Relaxed structures: Mg3Ir2PtIn3

Films of Mg3Ir2PtIn3 with (10-10) faces were cut to different thicknesses. Each has the bulk's composition, and bare surfaces. Indices refer to the conventional cell of the ordered crystal (P-62m). The in-plane lattice was held at the bulk's, and all atoms relaxed.

The (10-10) surface of Mg3Ir2PtIn3 (P-62m), 6.6 Å film, relaxed in r2SCAN:
9
Lattice="7.5997 0 0 0 3.1818 0 0 0 18.0212" pbc="T T F"
In 2.143 1.591 6.33
Ir 0.049 0 6.985
Mg 4.902 0 7.047
Mg 1.757 0 9.011
Pt 3.896 1.591 9.011
In 6.757 1.591 9.011
Ir 0.049 0 11.036
Mg 4.902 0 10.974
In 2.143 1.591 11.691

The (10-10) surface of Mg3Ir2PtIn3 (P-62m), 6.6 Å film, relaxed in PBEsol:
9
Lattice="7.6002 0 0 0 3.137 0 0 0 18.0212" pbc="T T F"
In 2.153 1.569 6.344
Ir 0.041 0 6.981
Mg 4.909 0 7.022
Mg 1.748 0 9.011
Pt 3.904 1.569 9.011
In 6.743 1.569 9.011
Ir 0.041 0 11.04
Mg 4.909 0 10.999
In 2.153 1.569 11.677

The (10-10) surface of Mg3Ir2PtIn3 (P-62m), 13.2 Å film, relaxed in r2SCAN:
18
Lattice="7.5997 0 0 0 3.1818 0 0 0 24.6027" pbc="T T F"
In 2.18 1.591 6.344
Mg 5.066 0 6.87
Ir 0.129 0 7.084
Pt 3.899 1.591 8.681
Mg 1.79 0 9.094
In 6.753 1.591 9.061
Mg 4.686 0 10.686
Ir 7.51 0 11.269
In 2.187 1.591 11.635
In 5.987 1.591 12.968
Ir 3.71 0 13.334
Mg 0.886 0 13.917
Mg 5.59 0 15.509
In 2.953 1.591 15.542
Pt 0.099 1.591 15.922
Ir 3.929 0 17.519
Mg 1.266 0 17.733
In 5.98 1.591 18.259

The (10-10) surface of Mg3Ir2PtIn3 (P-62m), 13.2 Å film, relaxed in PBEsol:
18
Lattice="7.6002 0 0 0 3.137 0 0 0 24.6027" pbc="T T F"
In 2.193 1.569 6.358
Mg 5.079 0 6.832
Ir 0.126 0 7.078
Pt 3.907 1.569 8.663
Mg 1.781 0 9.097
In 6.742 1.569 9.06
Mg 4.683 0 10.691
Ir 7.508 0 11.266
In 2.183 1.569 11.639
In 5.983 1.569 12.964
Ir 3.708 0 13.337
Mg 0.883 0 13.912
Mg 5.581 0 15.506
In 2.942 1.569 15.543
Pt 0.107 1.569 15.94
Ir 3.926 0 17.525
Mg 1.279 0 17.771
In 5.993 1.569 18.245

The (10-10) surface of Mg3Ir2PtIn3 (P-62m), 19.7 Å film, relaxed in r2SCAN:
27
Lattice="7.5997 0 0 0 3.1818 0 0 0 31.1842" pbc="T T F"
In 2.213 1.591 6.38
Mg 5.057 0 6.949
Ir 0.143 0 7.09
Pt 3.913 1.591 8.787
Mg 1.799 0 9.091
In 6.774 1.591 9.069
Mg 4.779 0 10.772
Ir 7.562 0 11.257
In 2.288 1.591 11.572
In 6.058 1.591 13.056
Ir 3.735 0 13.378
Mg 0.992 0 13.796
Mg 5.405 0 15.592
In 2.847 1.591 15.592
Pt 7.514 1.591 15.592
Mg 0.992 0 17.388
Ir 3.735 0 17.806
In 6.058 1.591 18.128
In 2.288 1.591 19.613
Ir 7.562 0 19.927
Mg 4.779 0 20.412
Mg 1.799 0 22.093
In 6.774 1.591 22.115
Pt 3.913 1.591 22.397
Ir 0.143 0 24.094
Mg 5.057 0 24.235
In 2.213 1.591 24.804

The (10-10) surface of Mg3Ir2PtIn3 (P-62m), 19.7 Å film, relaxed in PBEsol:
27
Lattice="7.6002 0 0 0 3.137 0 0 0 31.1842" pbc="T T F"
In 2.221 1.569 6.397
Mg 5.06 0 6.919
Ir 0.132 0 7.081
Pt 3.916 1.569 8.782
Mg 1.783 0 9.09
In 6.76 1.569 9.068
Mg 4.786 0 10.783
Ir 7.563 0 11.255
In 2.294 1.569 11.564
In 6.066 1.569 13.063
Ir 3.74 0 13.381
Mg 1.003 0 13.78
Mg 5.394 0 15.592
In 2.842 1.569 15.592
Pt 7.518 1.569 15.592
Mg 1.003 0 17.404
Ir 3.74 0 17.804
In 6.066 1.569 18.122
In 2.294 1.569 19.62
Ir 7.563 0 19.929
Mg 4.786 0 20.401
Mg 1.783 0 22.094
In 6.76 1.569 22.116
Pt 3.916 1.569 22.402
Ir 0.132 0 24.103
Mg 5.06 0 24.265
In 2.221 1.569 24.787
